Relaxed structures: Hf2N2S

Hydrostatic pressure was applied to Hf2N2S. The atoms and the lattice relaxed at each pressure.

Hf2N2S (P-3m1), relaxed in OFR2 (VASP):
{"group": "P-3m1", "cell": {"a": 3.56, "c": 6.362}, "sites": [["Hf", "2d", "1/3", "2/3", 0.2958], ["N", "2d", "1/3", "2/3", 0.6349], ["S", "1a", 0, 0, 0]]}

Hf2N2S (P-3m1), relaxed in MS2 (VASP):
{"group": "P-3m1", "cell": {"a": 3.559, "c": 6.378}, "sites": [["Hf", "2d", "1/3", "2/3", 0.2967], ["N", "2d", "1/3", "2/3", 0.6346], ["S", "1a", 0, 0, 0]]}

Hf2N2S (P-3m1), at 2 GPa, relaxed in r2SCAN (VASP):
{"group": "P-3m1", "cell": {"a": 3.558, "c": 6.371}, "sites": [["Hf", "2d", "1/3", "2/3", 0.2961], ["N", "2d", "1/3", "2/3", 0.6345], ["S", "1a", 0, 0, 0]]}

Hf2N2S (P-3m1), at 2 GPa, relaxed in PBEsol (Quantum ESPRESSO):
{"group": "P-3m1", "cell": {"a": 3.542, "c": 6.327}, "sites": [["Hf", "2d", "1/3", "2/3", 0.2952], ["N", "2d", "1/3", "2/3", 0.6352], ["S", "1a", 0, 0, 0]]}

Hf2N2S (P-3m1), at 2 GPa, relaxed in OFR2 (VASP):
{"group": "P-3m1", "cell": {"a": 3.549, "c": 6.333}, "sites": [["Hf", "2d", "1/3", "2/3", 0.2951], ["N", "2d", "1/3", "2/3", 0.6352], ["S", "1a", 0, 0, 0]]}

Hf2N2S (P-3m1), at 2 GPa, relaxed in MS2 (VASP):
{"group": "P-3m1", "cell": {"a": 3.548, "c": 6.349}, "sites": [["Hf", "2d", "1/3", "2/3", 0.296], ["N", "2d", "1/3", "2/3", 0.6349], ["S", "1a", 0, 0, 0]]}

Hf2N2S (P-3m1), at 4 GPa, relaxed in r2SCAN (VASP):
{"group": "P-3m1", "cell": {"a": 3.547, "c": 6.343}, "sites": [["Hf", "2d", "1/3", "2/3", 0.2955], ["N", "2d", "1/3", "2/3", 0.6347], ["S", "1a", 0, 0, 0]]}

Hf2N2S (P-3m1), at 4 GPa, relaxed in PBEsol (Quantum ESPRESSO):
{"group": "P-3m1", "cell": {"a": 3.532, "c": 6.299}, "sites": [["Hf", "2d", "1/3", "2/3", 0.2945], ["N", "2d", "1/3", "2/3", 0.6355], ["S", "1a", 0, 0, 0]]}

Hf2N2S (P-3m1), at 4 GPa, relaxed in OFR2 (VASP):
{"group": "P-3m1", "cell": {"a": 3.538, "c": 6.305}, "sites": [["Hf", "2d", "1/3", "2/3", 0.2945], ["N", "2d", "1/3", "2/3", 0.6355], ["S", "1a", 0, 0, 0]]}

Hf2N2S (P-3m1), at 4 GPa, relaxed in MS2 (VASP):
{"group": "P-3m1", "cell": {"a": 3.537, "c": 6.322}, "sites": [["Hf", "2d", "1/3", "2/3", 0.2954], ["N", "2d", "1/3", "2/3", 0.6351], ["S", "1a", 0, 0, 0]]}

Hf2N2S (P-3m1), at 6 GPa, relaxed in r2SCAN (VASP):
{"group": "P-3m1", "cell": {"a": 3.537, "c": 6.317}, "sites": [["Hf", "2d", "1/3", "2/3", 0.2948], ["N", "2d", "1/3", "2/3", 0.635], ["S", "1a", 0, 0, 0]]}

Hf2N2S (P-3m1), at 6 GPa, relaxed in OFR2 (VASP):
{"group": "P-3m1", "cell": {"a": 3.528, "c": 6.279}, "sites": [["Hf", "2d", "1/3", "2/3", 0.2939], ["N", "2d", "1/3", "2/3", 0.6357], ["S", "1a", 0, 0, 0]]}

Hf2N2S (P-3m1), at 6 GPa, relaxed in MS2 (VASP):
{"group": "P-3m1", "cell": {"a": 3.527, "c": 6.296}, "sites": [["Hf", "2d", "1/3", "2/3", 0.2947], ["N", "2d", "1/3", "2/3", 0.6354], ["S", "1a", 0, 0, 0]]}

Hf2N2S (P-3m1), at 8 GPa, relaxed in r2SCAN (VASP):
{"group": "P-3m1", "cell": {"a": 3.528, "c": 6.292}, "sites": [["Hf", "2d", "1/3", "2/3", 0.2942], ["N", "2d", "1/3", "2/3", 0.6352], ["S", "1a", 0, 0, 0]]}

Hf2N2S (P-3m1), at 8 GPa, relaxed in PBEsol (Quantum ESPRESSO):
{"group": "P-3m1", "cell": {"a": 3.512, "c": 6.246}, "sites": [["Hf", "2d", "1/3", "2/3", 0.2933], ["N", "2d", "1/3", "2/3", 0.6359], ["S", "1a", 0, 0, 0]]}

Hf2N2S (P-3m1), at 8 GPa, relaxed in OFR2 (VASP):
{"group": "P-3m1", "cell": {"a": 3.519, "c": 6.253}, "sites": [["Hf", "2d", "1/3", "2/3", 0.2933], ["N", "2d", "1/3", "2/3", 0.6359], ["S", "1a", 0, 0, 0]]}

Hf2N2S (P-3m1), at 8 GPa, relaxed in MS2 (VASP):
{"group": "P-3m1", "cell": {"a": 3.518, "c": 6.271}, "sites": [["Hf", "2d", "1/3", "2/3", 0.2942], ["N", "2d", "1/3", "2/3", 0.6356], ["S", "1a", 0, 0, 0]]}
